Relaxed structures: BaSrZn2Ge2

In BaSrZn2Ge2, every Sr atom was replaced by Na, Ca or La. Each began in the structure of BaSrZn2Ge2, and the atoms and the lattice relaxed within its symmetry.

BaLaZn2Ge2 (P-6m2), held on the lattice of BaSrZn2Ge2, relaxed in PBE (VASP):
{"group": "P-6m2", "cell": {"a": 4.388, "c": 9.629}, "sites": [["Ba", "1a", 0, 0, 0], ["Ge", "2h", "1/3", "2/3", 0.2656], ["La", "1b", 0, 0, 0.5], ["Zn", "2i", "2/3", "1/3", 0.2903]]}
